Relaxed structures: NaBiS2

The crystal structure of NaBiS2 was changed from P4/mmm to Fdd2 or R-3m. The composition was held, and the atoms and the lattice relaxed within each structure's symmetry.

NaBiS2 (P4/mmm), unstable to distortion according to a learned potential, relaxed in PBE (Quantum ESPRESSO):
{"group": "P4/mmm", "cell": {"a": 4.103, "c": 5.566}, "sites": [["Bi", "1d", 0.5, 0.5, 0.5], ["Na", "1a", 0, 0, 0], ["S", "1b", 0, 0, 0.5], ["S", "1c", 0.5, 0.5, 0]]}

NaBiS2 (P4/mmm), unstable to distortion according to a learned potential, relaxed in PBE+D3(BJ) (VASP):
{"group": "P4/mmm", "cell": {"a": 4.031, "c": 5.498}, "sites": [["Bi", "1d", 0.5, 0.5, 0.5], ["Na", "1a", 0, 0, 0], ["S", "1b", 0, 0, 0.5], ["S", "1c", 0.5, 0.5, 0]]}

NaBiS2 (R-3m), relaxed in PBE+D3(BJ) (VASP):
{"group": "R-3m", "cell": {"a": 4.012, "c": 19.945}, "sites": [["Bi", "3a", 0, 0, 0], ["Na", "3b", 0, 0, 0.5], ["S", "6c", 0, 0, 0.2521]]}
